Crystal record: Fe2Ir4GaAl (P4/mmm)

The starting structure is a calculated one from the Open Quantum Materials Database.

VASP relaxed the cell in PBEsol, with PBE PAW potentials (Al, Fe, Ga_d, Ir), a 500 eV cutoff, Gaussian smearing of 0.1 eV. A copy was also relaxed with the hybrid HSE06 (our DFT code).

Computing times, on virtual CPUs of a shared AMD EPYC server
Method | k-points | One run
PBEsol (VASP) | 9×9×6 | not given
r2SCAN-L (VASP) | 9×9×6 | not given
r2SCAN+rVV10 (our DFT code) | 9×9×6 | 58 s on 1 CPU
HSE06 (our DFT code) | 7×7×5 | 81 s on 8 CPUs
PBEsol+DMFT (w2dynamics) | 10×10×8 | not given
One run is the wall time to compute the 8-atom cell from scratch, at fixed geometry with those k-points, plus any analysis of its bands, orbitals and charges, which differs between methods. DMFT's k-points and times are for primitive cells, which can have fewer atoms, and one run covers its bands and all the iterations of its loop.

The anisotropy is the energy with the spins across an axis, as a mean over such directions, less that with them along it. Here that axis is the crystal's main axis of symmetry. It is the spin-orbit part alone, with no dipolar or shape energy, for a perfectly ordered crystal at 0 K, from the magnetic force theorem on a finer k-mesh than the one listed (in the first method, 15×15×11). In tests on 17 metals, PBEsol gave the measured sign for 16, but came within a factor of two for only 10. HSE06 tends to make a metal's bands too wide and its moments too large, so a GGA is often nearer to measurement. Bulk Fe2Ir4GaAl was computed with parallel spins. At its relaxed geometry under PBEsol, one antiparallel start ends about 20 meV per magnetic atom higher, and no other order was tried.

The crystal is tetragonal (P4/mmm). Its primitive cell in JSON:
{"lattice_angstrom": [[4.229, 0.0, 0.0], [0.0, 4.229, 0.0], [0.0, 0.0, 5.9859]], "species": ["Al", "Fe", "Fe", "Ga", "Ir", "Ir", "Ir", "Ir"], "fractional": [[0.5, 0.5, 0.0], [0.0, 0.0, 0.0], [0.5, 0.5, 0.5], [0.0, 0.0, 0.5], [0.0, 0.5, 0.2486], [0.0, 0.5, 0.7514], [0.5, 0.0, 0.2486], [0.5, 0.0, 0.7514]]}

Property | PBEsol | HSE06
Formation energy (eV/atom) | −0.320 | −0.678
Spin moment per atom (μB) | 1.07 | 1.24
Volume per atom (Å³) | 13.38 | 13.65
Magnetocrystalline anisotropy (positive for an easy axis), in meV/atom | −0.017 | n/a

It has no band gap in PBEsol, and the states at the Fermi level are mainly Fe d and Ir d. It has none in HSE06 either. With levels on about a quarter more k-points along each axis than its usual fine mesh, PBEsol gives a magnetocrystalline anisotropy (positive for an easy axis) of 0.015 meV/atom. Dynamical mean-field theory (PBEsol+DMFT in w2dynamics; U = 6.6 eV and J = 0.82 eV on Fe d) describes the paramagnet at 600 K. Such results depend on U and J. The paramagnet is a bad metal, in which d electrons of Fe scatter too strongly to form quasiparticles, so it has no mass enhancement. It has unscreened d moments of up to 2.9 μB.

At 0 K, PBEsol in our DFT code finds no imaginary vibration at the zone centre.